Relaxed structures: Ga2InN3

A uniaxial stress strained Ga2InN3 along [0001]. Positive strain is tensile. The atoms and the rest of the lattice relaxed, so that the only stress is the imposed one.

Ga2InN3 (R3), -0.8% uniaxial strain along [0001], relaxed in r2SCAN (VASP):
{"group": "R3", "cell": {"a": 5.743, "c": 16.018}, "sites": [["Ga", "3a", 0, 0, 0.1656], ["Ga", "9b", 0.0024, 0.6608, 0.6668], ["In", "3a", 0, 0, 0.5029], ["In", "3a", 0, 0, 0.8281], ["N", "3a", 0, 0, 0.2912], ["N", "3a", 0, 0, 0.6372], ["N", "3a", 0, 0, 0.9622], ["N", "9b", 0.0063, 0.6931, 0.1208]]}

Ga2InN3 (R3), -0.8% uniaxial strain along [0001], relaxed in PBEsol (VASP):
{"group": "R3", "cell": {"a": 5.727, "c": 15.989}, "sites": [["Ga", "3a", 0, 0, 0.8342], ["Ga", "9b", 0.0078, 0.6724, 0.6666], ["In", "3a", 0, 0, 0.1715], ["In", "3a", 0, 0, 0.4971], ["N", "3a", 0, 0, 0.0376], ["N", "3a", 0, 0, 0.3629], ["N", "3a", 0, 0, 0.7088], ["N", "9b", 0.0264, 0.6727, 0.546]]}

Ga2InN3 (R3), +0.8% uniaxial strain along [0001], relaxed in r2SCAN (VASP):
{"group": "R3", "cell": {"a": 5.722, "c": 16.277}, "sites": [["Ga", "3a", 0, 0, 0.8346], ["Ga", "9b", 0.0076, 0.6724, 0.6661], ["In", "3a", 0, 0, 0.1704], ["In", "3a", 0, 0, 0.4964], ["N", "3a", 0, 0, 0.0378], ["N", "3a", 0, 0, 0.3636], ["N", "3a", 0, 0, 0.7095], ["N", "9b", 0.0256, 0.6726, 0.5465]]}

Ga2InN3 (R3), +0.8% uniaxial strain along [0001], relaxed in PBEsol (VASP):
{"group": "R3", "cell": {"a": 5.705, "c": 16.247}, "sites": [["Ga", "3a", 0, 0, 0.1656], ["Ga", "9b", 0.0016, 0.6611, 0.6672], ["In", "3a", 0, 0, 0.5036], ["In", "3a", 0, 0, 0.8299], ["N", "3a", 0, 0, 0.2904], ["N", "3a", 0, 0, 0.6363], ["N", "3a", 0, 0, 0.9624], ["N", "9b", 0.0058, 0.6923, 0.12]]}

Ga2InN3 (R3), +1.6% uniaxial strain along [0001], relaxed in r2SCAN (VASP):
{"group": "R3", "cell": {"a": 5.712, "c": 16.406}, "sites": [["Ga", "3a", 0, 0, 0.8348], ["Ga", "9b", 0.007, 0.6721, 0.6658], ["In", "3a", 0, 0, 0.1696], ["In", "3a", 0, 0, 0.4962], ["N", "3a", 0, 0, 0.0377], ["N", "3a", 0, 0, 0.3641], ["N", "3a", 0, 0, 0.7098], ["N", "9b", 0.0251, 0.6724, 0.5468]]}

Ga2InN3 (R3), +1.6% uniaxial strain along [0001], relaxed in PBEsol (VASP):
{"group": "R3", "cell": {"a": 5.695, "c": 16.376}, "sites": [["Ga", "3a", 0, 0, 0.8346], ["Ga", "9b", 0.0068, 0.6721, 0.6659], ["In", "3a", 0, 0, 0.1694], ["In", "3a", 0, 0, 0.4961], ["N", "3a", 0, 0, 0.0376], ["N", "3a", 0, 0, 0.3641], ["N", "3a", 0, 0, 0.7099], ["N", "9b", 0.0252, 0.6723, 0.5469]]}

Ga2InN3 (R3), +1.6% uniaxial strain along [0001], other dimensions held, relaxed in r2SCAN (VASP):
{"group": "R3", "cell": {"a": 5.732, "c": 16.406}, "sites": [["Ga", "3a", 0, 0, 0.8348], ["Ga", "9b", 0.0071, 0.672, 0.6659], ["In", "3a", 0, 0, 0.1698], ["In", "3a", 0, 0, 0.4964], ["N", "3a", 0, 0, 0.0376], ["N", "3a", 0, 0, 0.3641], ["N", "3a", 0, 0, 0.7096], ["N", "9b", 0.0251, 0.6722, 0.5467]]}

Ga2InN3 (R3), +1.6% uniaxial strain along [0001], other dimensions held, relaxed in PBEsol (VASP):
{"group": "R3", "cell": {"a": 5.716, "c": 16.376}, "sites": [["Ga", "3a", 0, 0, 0.8346], ["Ga", "9b", 0.0069, 0.672, 0.6659], ["In", "3a", 0, 0, 0.1696], ["In", "3a", 0, 0, 0.4964], ["N", "3a", 0, 0, 0.0376], ["N", "3a", 0, 0, 0.3641], ["N", "3a", 0, 0, 0.7097], ["N", "9b", 0.0252, 0.6721, 0.5468]]}
